Relaxed structures: SrCu2As2

Films of SrCu2As2 with (100) faces were cut to different thicknesses. Each has the bulk's composition, and bare surfaces. Indices refer to the conventional cell of the ordered crystal (I4/mmm). The in-plane lattice was held at the bulk's, and all atoms relaxed.

The (100) surface of SrCu2As2 (I4/mmm), 4.1 Å film, relaxed in r2SCAN (VASP):
10
Lattice="4.1897 0 0 0 10.8252 0 0 0 15.0724" pbc="T T F"
As 2.095 1.428 6.389
As 2.095 9.397 6.389
Sr 2.095 5.413 6.736
Cu 0 2.557 6.761
Cu 0 8.269 6.761
Sr 0 0 8.337
Cu 2.095 2.856 8.312
Cu 2.095 7.969 8.312
As 0 3.984 8.684
As 0 6.841 8.684

The (100) surface of SrCu2As2 (I4/mmm), 4.1 Å film, relaxed in PBEsol (GPAW):
10
Lattice="4.1517 0 0 0 10.7712 0 0 0 15.0724" pbc="T T F"
As 2.076 1.395 6.37
As 2.076 9.376 6.37
Sr 2.076 5.386 6.73
Cu 0 2.556 6.776
Cu 0 8.215 6.776
Sr 0 0 8.342
Cu 2.076 2.829 8.296
Cu 2.076 7.942 8.296
As 0 3.991 8.702
As 0 6.78 8.702

The (100) surface of SrCu2As2 (I4/mmm), 6.2 Å film, relaxed in r2SCAN (VASP):
15
Lattice="4.1897 0 0 0 10.8252 0 0 0 17.1447" pbc="T T F"
As 2.095 1.278 6.275
As 2.095 9.547 6.275
Cu 0 2.302 6.721
Sr 2.095 5.413 6.735
Cu 0 8.523 6.721
Sr 0 0 8.572
Cu 2.095 2.412 8.572
As 0 3.814 8.572
As 0 7.011 8.572
Cu 2.095 8.414 8.572
Cu 0 2.302 10.424
Sr 2.095 5.413 10.41
Cu 0 8.523 10.424
As 2.095 1.278 10.87
As 2.095 9.547 10.87

The (100) surface of SrCu2As2 (I4/mmm), 6.2 Å film, relaxed in PBEsol (GPAW):
15
Lattice="4.1517 0 0 0 10.7712 0 0 0 17.1447" pbc="T T F"
As 2.076 1.291 6.273
As 2.076 9.48 6.273
Sr 2.076 5.386 6.709
Cu 0 2.326 6.755
Cu 0 8.446 6.755
Sr 0 0 8.572
Cu 2.076 2.413 8.572
As 0 3.857 8.572
As 0 6.914 8.572
Cu 2.076 8.358 8.572
Cu 0 2.326 10.39
Sr 2.076 5.386 10.436
Cu 0 8.446 10.39
As 2.076 1.291 10.871
As 2.076 9.48 10.871

The (100) surface of SrCu2As2 (I4/mmm), 8.3 Å film, relaxed in r2SCAN (VASP):
20
Lattice="4.1897 0 0 0 10.8252 0 0 0 19.2171" pbc="T T F"
As 2.095 1.263 6.33
As 2.095 9.562 6.33
Cu 0 2.262 6.746
Sr 2.095 5.413 6.664
Cu 0 8.563 6.746
As 0 3.899 8.439
As 0 6.926 8.439
Cu 2.095 2.544 8.496
Cu 2.095 8.281 8.496
Sr 0 0 8.721
Sr 2.095 5.413 10.497
Cu 0 2.869 10.721
Cu 0 7.956 10.721
As 2.095 1.513 10.778
As 2.095 9.312 10.778
Cu 2.095 3.15 12.471
Cu 2.095 7.675 12.471
Sr 0 0 12.553
As 0 4.15 12.887
As 0 6.676 12.887

The (100) surface of SrCu2As2 (I4/mmm), 8.3 Å film, relaxed in PBEsol (GPAW):
20
Lattice="4.1517 0 0 0 10.7712 0 0 0 19.2171" pbc="T T F"
As 2.076 1.269 6.335
As 2.076 9.502 6.335
Sr 2.076 5.386 6.68
Cu 0 2.29 6.77
Cu 0 8.481 6.77
Cu 2.076 2.536 8.512
As 0 3.918 8.471
As 0 6.853 8.471
Cu 2.076 8.235 8.512
Sr 0 0 8.695
Sr 2.076 5.386 10.522
As 2.076 1.468 10.746
Cu 0 2.849 10.705
Cu 0 7.922 10.705
As 2.076 9.303 10.746
Cu 2.076 3.096 12.447
Cu 2.076 7.675 12.447
Sr 0 0 12.537
As 0 4.117 12.882
As 0 6.654 12.882
